Computed properties of Co2PtAl (I4/mmm)

The starting structure is that of Co2NiAl (I4/mmm), with Ni replaced by Pt.

VASP relaxed the cell in PBE, with PBE PAW potentials (Al, Co, Pt), a 450 eV cutoff, Gaussian smearing of 0.1 eV. A copy was also relaxed with the machine-learned potential MACE-MPA-0.

Computing times, on virtual CPUs of a shared server
Method | k-points | One run
PBE (VASP) | 14×14×14 | 2.9 min on 1 CPU
LAK (VASP) | 14×14×14 | 15 min on 2 CPUs
MACE-MPA-0 | n/a | under 1 s on 1 CPU
One run is the wall time to compute the 4-atom cell from scratch, at fixed geometry with those k-points, plus any analysis of its bands, orbitals and charges, which differs between methods.

The plasma energy is the unscreened one, from the bands' slopes on the Fermi surface, which was sampled on a fine grid of its own, and not on the k-mesh. It is not the plasmon's energy, which is shifted by transitions between bands. Among metals that have been measured, Drude fits to optical data mostly come within 10% of such values for simple and noble metals. They are up to about 40% lower for transition metals and their compounds, and lower still for strongly correlated ones. The mean over directions is a root mean square. Spin-orbit coupling can matter with Pt: in tests on metals with 5d elements, it lowered the plasma energy by 5% typically and 17% at most. Bulk Co2PtAl was computed with parallel spins. At its relaxed geometry under PBE, the lower of two antiparallel starts ends about 90 meV per magnetic atom higher, and no other order was tried.

data_Co2PtAl
_symmetry_space_group_name_H-M 'I4/mmm'
_symmetry_Int_Tables_number 139
_cell_length_a 3.659
_cell_length_b 3.659
_cell_length_c 7.643
_cell_angle_alpha 90
_cell_angle_beta 90
_cell_angle_gamma 90
loop_
_atom_site_label
_atom_site_fract_x
_atom_site_fract_y
_atom_site_fract_z
Al1 0 0 0
Co1 0 0.5 0.25
Pt1 0 0 0.5

At 0 K, MACE-MPA-0 finds no imaginary vibration in a supercell of 32 atoms.

Property | Method and value
Formation energy (eV/atom) | PBE gives −0.357, MACE-MPA-0 gives −0.375
Spin moment per atom (μB) | PBE gives 0.74
Volume per atom (Å³) | PBE gives 12.79, MACE-MPA-0 gives 12.82
Drude plasma energy (mean over directions), in eV | PBE gives 5.01

It has no band gap in PBE, and the states at the Fermi level are mainly Co d. LAK in the program VASP disagrees on the spin moment per atom, giving 0.99 μB.